Computed properties of YPt2Cu (P4/mmm)

This crystal was modelled from YPt2Pd (P4/mmm) by replacing Pd by Cu.

Structure relaxed by r2SCAN in our DFT code. Relaxed separately: the hybrid HSE06 (our DFT code).

Computing times, on virtual CPUs of a shared AMD EPYC server
Method | k-points | One run
r2SCAN (our DFT code) | 10×10×10 | 48 s on 1 CPU
MS2 (GPAW) | 10×10×10 | not given
HSE06 (our DFT code) | 8×8×8 | 36 s on 4 CPUs
HISS (our DFT code) | 8×8×8 | 33 s on 4 CPUs
One run is the wall time to compute the 4-atom cell from scratch, at fixed geometry with those k-points, plus any analysis of its bands, orbitals and charges, which differs between methods.

The plasma energy is the unscreened one, from the bands' slopes on the Fermi surface, which was sampled on a fine grid of its own, and not on the k-mesh. It is not the plasmon's energy, which is shifted by transitions between bands. Among metals that have been measured, Drude fits to optical data mostly come within 10% of such values for simple and noble metals. They are up to about 40% lower for transition metals and their compounds, and lower still for strongly correlated ones. The mean over directions is a root mean square. Spin-orbit coupling can matter with Pt: in tests on metals with 5d elements, it lowered the plasma energy by 5% typically and 17% at most. The resistivity is only the part that phonons cause in a perfect, ordered crystal, by the Boltzmann equation with harmonic phonons and no thermal expansion. In tests, half of 74 compounds measured 1.1 to 2 times r2SCAN's value, or 1.2 to 2.1 times PBEsol's, in part from their defects. A quarter measured more, carbides often several times as much, and a few about a third less than was computed. Spin-orbit coupling is left out, and can matter with Pt: in tests with Ta, W, Re, Ir and Pt, leaving it out put the resistivity 4 to 36% low. The mean over directions is the inverse of the mean conductivity, and is near a polycrystal's value. HSE06 tends to make a metal's bands too wide and its moments too large, so a GGA is often nearer to measurement.

The crystal is tetragonal (P4/mmm). Its primitive cell in JSON:
{"lattice_angstrom": [[4.1343, 0.0, 0.0], [0.0, 4.1343, 0.0], [0.0, 0.0, 3.9057]], "species": ["Y", "Cu", "Pt", "Pt"], "fractional": [[0.0, 0.0, 0.0], [0.5, 0.5, 0.0], [0.0, 0.5, 0.5], [0.5, 0.0, 0.5]]}

Formation energy (eV/atom): r2SCAN gives −0.857, HSE06 gives −0.945
Volume per atom (Å³): r2SCAN gives 16.69, HSE06 gives 16.71
Resistivity from phonons at 300 K (mean over directions), in μΩ cm: r2SCAN gives 8.1
Drude plasma energy (mean over directions), in eV: r2SCAN gives 3.85

It has no band gap in r2SCAN. It has none in HSE06 or HISS either.

At 0 K, r2SCAN finds no imaginary vibration in a supercell of 108 atoms.